Crystal record: LaAlTa2O8 (Cmmm)

LaAlTa2O8 was derived from ScAlTa2O8 (Cmmm; itself made from AlTaO4 by substitution) by replacing Sc by La.

How was it computed?
The geometry is from HSE06 (VASP, 520 eV cutoff) under symmetry constraints. Values from r2SCAN (VASP) and the machine-learned potential MACE-MPA-0 follow a separate relaxation.

Computing times, on virtual CPUs of a shared Intel Xeon server
Method | k-points | One run
HSE06 (VASP) | 4×4×3 | not given
r2SCAN (VASP) | 6×6×4 | not given
rSCAN (GPAW) | 6×6×4 | 6.9 min on 4 CPUs
MS1 (VASP) | 6×6×4 | not given
RS-DDH (VASP) | 3×3×3 | not given
MACE-MPA-0 | n/a | under 1 s on 1 CPU
One run is the wall time to compute the 12-atom cell from scratch, at fixed geometry with those k-points, plus any analysis of its bands, orbitals and charges, which differs between methods. One run of RS-DDH (VASP) leaves out the run for its permittivity. Semilocal runs correct the energies, forces and stresses of HSE06 (VASP) for a coarse k-mesh, and a single run's time leaves them out.

A machine-learned potential finds that this structure, once disturbed, distorts and gains at least 72 meV per atom. The HSE06 k-mesh is coarse, which can put its gap about 0.05 eV off.

Where are the atoms?
The crystal is orthorhombic (Cmmm). Its primitive cell in extended XYZ format, in Å:
12
Lattice="3.2668 -3.5807 0 3.2668 3.5807 0 0 0 6.3791" pbc="T T T"
O 4.599 0 1.895
O 3.267 -2.247 3.19
O 3.267 2.247 3.19
O 1.934 0 1.895
O 4.599 0 4.485
O 3.267 -2.387 0
O 3.267 2.387 0
O 1.934 0 4.485
Al 3.267 0 3.19
La 3.267 0 0
Ta 0 0 1.686
Ta 0 0 4.693

What does the calculation predict?
Band gap (eV): HSE06 gives 4.23, r2SCAN gives 3.04
Formation energy (eV/atom): HSE06 gives −3.056, r2SCAN gives −3.215, MACE-MPA-0 gives −3.105
Volume per atom (Å³): HSE06 gives 12.44, r2SCAN gives 12.46, MACE-MPA-0 gives 12.78
Harmonic-mean hole mass (m_e): r2SCAN gives 2.78
Highest TO phonon at Γ (cm⁻¹): MACE-MPA-0 gives 773

In HSE06 the gap is direct; the valence edge is mainly O p; the conduction edge is mainly Ta d.

What is known of its stability?
At 0 K, PBEsol in the program VASP finds it unstable, with imaginary vibration at the zone centre (down to 211i cm⁻¹).